Computed properties of Ni3PdCu8Si4 (Immm)

Ni3PdCu8Si4 was derived from NiCu2Si (I4/mmm) by replacing 25% of the Ni by Pd in an ordered pattern.

VASP relaxed the cell in r2SCAN, with PBE PAW potentials (Si, Ni, Cu, Pd), a 500 eV cutoff, Gaussian smearing of 0.1 eV. A copy was also relaxed with PBEsol (VASP) and the machine-learned potential PET-OMat-S.

Computing times, on virtual CPUs of a shared Intel Xeon server
Method | k-points | One run
r2SCAN (VASP) | 7×7×7 | 4.5 min on 16 CPUs
PBEsol (VASP) | 7×7×7 | 3 min on 6 CPUs
PET-OMat-S | n/a | under 1 s on 1 CPU
One run is the wall time to compute the 16-atom cell from scratch, at fixed geometry with those k-points, plus any analysis of its bands, orbitals and charges, which differs between methods.

The properties listed below are for a state with no moment on Ni. The density of states is a broadened average over interpolated bands, and can be 20% or more from the value at the Fermi level itself.

Orthorhombic, Immm (No. 71), with a = 4.920 Å, b = 7.620 Å, c = 9.839 Å
Si 4i (0, 0, 0.256), 2d (0, 1/2, 0), 2b (1/2, 0, 0)
Pd 2a (0, 0, 0)
Ni 4j (1/2, 0, 0.239), 2c (0, 0, 1/2)
Cu 16o (0.251, 0.259, 0.127)

At 0 K, PET-OMat-S finds it unstable, with imaginary vibration at the zone centre (down to 51i cm⁻¹). Its r2SCAN energy of mixing from NiCu2Si and PdCu2Si in the I4/mmm structure is +5 meV/atom.

Property | Method and value
Formation energy (eV/atom) | r2SCAN gives −0.175, PBEsol gives −0.245, PET-OMat-S gives −0.185
Volume per atom (Å³) | r2SCAN gives 11.53, PBEsol gives 11.43, PET-OMat-S gives 11.85
Bulk modulus (GPa) | PET-OMat-S gives 158
Density of states within 0.4 eV of E_F (states/eV per atom) | r2SCAN gives 0.34, PBEsol gives 0.35

It has no band gap in r2SCAN.